Relaxed structures: ScInN2

In ScInN2, a fraction x of the In atoms was replaced by Al. Every composition used one cell of 12 atoms with 3 of these sites, and the atoms and the lattice relaxed.

ScInN2 (Cm), relaxed in r2SCAN (VASP):
{"group": "Cm", "cell": {"a": 16.765, "b": 3.258, "c": 5.63, "beta": 109.46}, "sites": [["In", "2a", 0.1698, 0.5, 0.3372], ["In", "2a", 0.4978, 0, 0.4967], ["In", "2a", 0.4999, 0.5, 0.9992], ["N", "2a", 0.084, 0, 0.4177], ["N", "2a", 0.0855, 0.5, 0.9127], ["N", "2a", 0.2517, 0.5, 0.7617], ["N", "2a", 0.2536, 0, 0.2473], ["N", "2a", 0.4115, 0.5, 0.5801], ["N", "2a", 0.4129, 0, 0.0785], ["Sc", "2a", 0.1666, 0, 0.8345], ["Sc", "2a", 0.333, 0.5, 0.1656], ["Sc", "2a", 0.3337, 0, 0.6689]]}

Sc3AlIn2N6 (Cm), relaxed in r2SCAN (VASP):
{"group": "Cm", "cell": {"a": 16.425, "b": 3.192, "c": 5.522, "beta": 109.57}, "sites": [["Al", "2a", 0.4996, 0.5, 0.9994], ["In", "2a", 0.1678, 0.5, 0.003], ["In", "2a", 0.4985, 0, 0.4994], ["N", "2a", 0.0768, 0.5, 0.2344], ["N", "2a", 0.0786, 0, 0.7678], ["N", "2a", 0.2493, 0.5, 0.7344], ["N", "2a", 0.2557, 0, 0.2664], ["N", "2a", 0.4164, 0.5, 0.2277], ["N", "2a", 0.421, 0, 0.7695], ["Sc", "2a", 0.1645, 0, 0.493], ["Sc", "2a", 0.336, 0.5, 0.5057], ["Sc", "2a", 0.336, 0, 0.9992]]}

Sc3AlIn2N6 (Cm), relaxed in PBEsol (GPAW):
{"group": "Cm", "cell": {"a": 16.316, "b": 3.174, "c": 5.49, "beta": 109.65}, "sites": [["Al", "2a", 0.4995, 0.5, 0.9996], ["In", "2a", 0.1686, 0.5, 0.0038], ["In", "2a", 0.498, 0, 0.4989], ["N", "2a", 0.0772, 0.5, 0.2357], ["N", "2a", 0.0791, 0, 0.767], ["N", "2a", 0.2496, 0.5, 0.7332], ["N", "2a", 0.2563, 0, 0.2679], ["N", "2a", 0.4154, 0.5, 0.2273], ["N", "2a", 0.4203, 0, 0.7689], ["Sc", "2a", 0.1644, 0, 0.4931], ["Sc", "2a", 0.3355, 0, 0.9988], ["Sc", "2a", 0.3361, 0.5, 0.5058]]}

Sc3Al2InN6 (Cm), relaxed in r2SCAN (VASP):
{"group": "Cm", "cell": {"a": 16.079, "b": 3.114, "c": 5.47, "beta": 109.26}, "sites": [["Al", "2a", 0.1731, 0.5, 0.3698], ["Al", "2a", 0.4967, 0, 0.4957], ["In", "2a", 0.0034, 0, 0.005], ["N", "2a", 0.0772, 0.5, 0.8681], ["N", "2a", 0.0899, 0, 0.4118], ["N", "2a", 0.2423, 0, 0.2614], ["N", "2a", 0.2511, 0.5, 0.7439], ["N", "2a", 0.4174, 0, 0.1081], ["N", "2a", 0.4204, 0.5, 0.5667], ["Sc", "2a", 0.1614, 0, 0.8287], ["Sc", "2a", 0.3309, 0.5, 0.1702], ["Sc", "2a", 0.3361, 0, 0.6706]]}

Sc3Al2InN6 (Cm), relaxed in PBEsol (GPAW):
{"group": "Cm", "cell": {"a": 15.98, "b": 3.104, "c": 5.422, "beta": 109.39}, "sites": [["Al", "2a", 0.0019, 0.5, 0.5047], ["Al", "2a", 0.3282, 0, 0.6416], ["In", "2a", 0.4978, 0.5, 0.9971], ["N", "2a", 0.0796, 0, 0.4319], ["N", "2a", 0.0841, 0.5, 0.8947], ["N", "2a", 0.2489, 0, 0.256], ["N", "2a", 0.257, 0.5, 0.7401], ["N", "2a", 0.4123, 0.5, 0.5854], ["N", "2a", 0.4194, 0, 0.117], ["Sc", "2a", 0.1642, 0.5, 0.3297], ["Sc", "2a", 0.1691, 0, 0.8307], ["Sc", "2a", 0.3376, 0.5, 0.1711]]}

ScAlN2 (Cm), relaxed in r2SCAN (VASP):
{"group": "Cm", "cell": {"a": 15.723, "b": 3.035, "c": 5.269, "beta": 109.39}, "sites": [["Al", "2a", 0.0005, 0.5, 0.5074], ["Al", "2a", 0.3348, 0, 0.6682], ["Al", "2a", 0.4968, 0.5, 0.9922], ["N", "2a", 0.073, 0, 0.4109], ["N", "2a", 0.0754, 0.5, 0.9051], ["N", "2a", 0.2524, 0, 0.2605], ["N", "2a", 0.2559, 0.5, 0.7452], ["N", "2a", 0.4196, 0.5, 0.6003], ["N", "2a", 0.4228, 0, 0.0749], ["Sc", "2a", 0.1626, 0.5, 0.3294], ["Sc", "2a", 0.1662, 0, 0.8321], ["Sc", "2a", 0.3398, 0.5, 0.1739]]}

ScAlN2 (Cm), relaxed in PBEsol (GPAW):
{"group": "Cm", "cell": {"a": 15.655, "b": 3.029, "c": 5.249, "beta": 109.41}, "sites": [["Al", "2a", 0.0025, 0, 0.0062], ["Al", "2a", 0.1657, 0.5, 0.3324], ["Al", "2a", 0.4997, 0, 0.4941], ["N", "2a", 0.0775, 0.5, 0.9227], ["N", "2a", 0.0807, 0, 0.4005], ["N", "2a", 0.2449, 0, 0.2542], ["N", "2a", 0.248, 0.5, 0.7417], ["N", "2a", 0.4237, 0, 0.0937], ["N", "2a", 0.4257, 0.5, 0.5889], ["Sc", "2a", 0.1606, 0, 0.8265], ["Sc", "2a", 0.3338, 0.5, 0.1681], ["Sc", "2a", 0.3372, 0, 0.6709]]}
